Tetragonal BaAgPb6 from first principles

This crystal was modelled from BaAgIn6 (P4/mmm) by replacing In by Pb.

The geometry is from r2SCAN (VASP, 520 eV cutoff) under symmetry constraints. Values from PBEsol (VASP), the machine-learned potential PET-MAD-S 1.6 and BEEF-vdW (VASP) follow a separate relaxation.

Computing times, on virtual CPUs of a shared Intel Xeon server
Method | k-points | One run
r2SCAN (VASP) | 7×7×4 | not given
r2SCAN (GPAW) | 7×7×4 | 3 min on 8 CPUs
PBEsol (VASP) | 7×7×4 | not given
BEEF-vdW (VASP) | 7×7×4 | not given
MS2 (GPAW) | 7×7×4 | 3.1 min on 8 CPUs
HSE06 (VASP) | 6×6×4 | not given
PET-MAD-S 1.6 | n/a | under 1 s on 1 CPU
One run is the wall time to compute the 8-atom cell from scratch, at fixed geometry with those k-points, plus any analysis of its bands, orbitals and charges, which differs between methods. HSE06 (VASP) takes its exact exchange from every second k-point along each axis.

BEEF-vdW is a GGA with nonlocal correlation for dispersion forces, fitted with surface chemistry in mind. The density of states is a broadened average over interpolated bands, and can be 20% or more from the value at the Fermi level itself.

The crystal is tetragonal (P4/mmm). Its primitive cell in POSCAR format:
BaAgPb6
1.0
5.0427 0 0
0 5.0427 0
0 0 10.5856
Ag Pb Ba
1 6 1
Direct
0 0 0.5
0.5 0.5 0.1484
0.5 0.5 0.8516
0 0.5 0.3352
0 0.5 0.6648
0.5 0 0.3352
0.5 0 0.6648
0 0 0

Property | r2SCAN | PBEsol | PET-MAD-S 1.6 | BEEF-vdW
Formation energy (eV/atom) | −0.228 | −0.157 | −0.194 | −0.141
Volume per atom (Å³) | 33.65 | 32.47 | 33.93 | 35.95
Bulk modulus (GPa) | n/a | 41 | 39 | n/a
Density of states at E_F (states/eV per atom) | 0.36 | 0.40 | n/a | 0.44
Shear modulus (GPa) | n/a | 7 | 4 | n/a
Debye temperature from elasticity (K) | n/a | 90 | 70 | n/a
Highest phonon at Γ (cm⁻¹) | n/a | 109 | 93 | n/a

It has no band gap in r2SCAN, and the states at the Fermi level are mainly Pb p. It has none in HSE06 either.

At 0 K, PBEsol finds no imaginary vibration at the zone centre.